Relaxed structures: AlN

One point defect at a time was put into AlN: N vacancy; N interstitial; O interstitial. The perfect cell has 32 atoms. Its lattice was held, and the atoms relaxed.

A neutral N vacancy in AlN (Fm-3m), 32-atom cell, spin-polarized, relaxed in PBE (VASP):
{"group": "Im-3m", "cell": {"a": 8.138}, "sites": [["Al", "8c", 0.25, 0.25, 0.25], ["Al", "12d", 0, 0.25, 0.5], ["Al", "12e", 0, 0, 0.2498], ["N", "6b", 0, 0, 0.5], ["N", "24h", 0, 0.2505, 0.2505]]}

A neutral N interstitial in AlN (Fm-3m), 32-atom cell, spin-polarized, relaxed in PBE (VASP):
{"group": "R-3m", "cell": {"a": 11.509, "c": 7.048}, "sites": [["Al", "3a", 0, 0, 0], ["Al", "9e", 0, 0.5, 0], ["Al", "18f", 0, 0.2508, 0], ["Al", "18h", 0.0877, 0.1755, 0.6806], ["N", "6c", 0, 0, 0.4059], ["N", "9d", 0, 0.5, 0.5], ["N", "18g", 0, 0.2481, 0.5], ["N", "18h", 0.0868, 0.1735, 0.1554]]}

A neutral O interstitial in AlN (Fm-3m), 32-atom cell, relaxed in PBE (VASP):
{"group": "R3m", "cell": {"a": 11.509, "c": 7.048}, "sites": [["Al", "3a", 0, 0, 0.7474], ["Al", "9b", 0.0869, 0.1737, 0.4277], ["Al", "9b", 0.1668, 0.3336, 0.0813], ["Al", "9b", 0.1766, 0.0883, 0.0672], ["Al", "18c", 0.0833, 0.4164, 0.4145], ["N", "3a", 0, 0, 0.3404], ["N", "9b", 0.001, 0.5005, 0.2475], ["N", "9b", 0.0863, 0.1727, 0.9056], ["N", "9b", 0.1736, 0.0868, 0.5934], ["N", "18c", 0.0861, 0.419, 0.913], ["O", "3a", 0, 0, 0.142]]}
